Relaxed structures: BeO

Films of BeO with (10-10) faces were cut to different thicknesses. Each has the bulk's composition, and bare surfaces. The in-plane lattice was held at the bulk's, and all atoms relaxed.

The (10-10) surface of BeO (P63mc), 4.7 Å film, relaxed in PBEsol (Quantum ESPRESSO):
8
Lattice="2.6948 0 0 0 4.3757 0 0 0 16.1131" pbc="T T F"
O 1.347 2.805 6.327
Be 0 2.113 6.497
Be 1.347 4.286 6.637
O 0 0.619 6.781
O 0 2.807 9.333
Be 1.347 2.098 9.477
Be 0 4.301 9.616
O 1.347 0.618 9.786

The (10-10) surface of BeO (P63mc), 7.0 Å film, relaxed in PBEsol (Quantum ESPRESSO):
12
Lattice="2.6948 0 0 0 4.3757 0 0 0 18.4478" pbc="T T F"
O 1.347 2.764 6.537
Be 1.347 4.25 6.768
O 0 0.556 7.234
Be 0 2.213 7.159
Be 0 0.016 8.891
O 0 2.749 8.851
O 1.347 0.561 9.597
Be 1.347 2.204 9.557
O 1.347 2.744 11.214
Be 1.347 0.025 11.288
Be 0 2.062 11.679
O 0 0.576 11.911

The (10-10) surface of BeO (P63mc), 9.3 Å film, relaxed in PBEsol (Quantum ESPRESSO):
16
Lattice="2.6948 0 0 0 4.3757 0 0 0 20.7826" pbc="T T F"
O 1.347 2.757 6.536
Be 1.347 4.243 6.763
O 0 0.549 7.241
Be 0 2.213 7.173
O 0 2.741 8.845
Be 0 0.003 8.874
O 1.347 0.553 9.606
Be 1.347 2.212 9.593
Be 1.347 0.024 11.19
O 1.347 2.741 11.177
O 0 0.554 11.938
Be 0 2.191 11.908
O 0 2.737 13.542
Be 0 0.025 13.61
Be 1.347 2.055 14.019
O 1.347 0.57 14.247
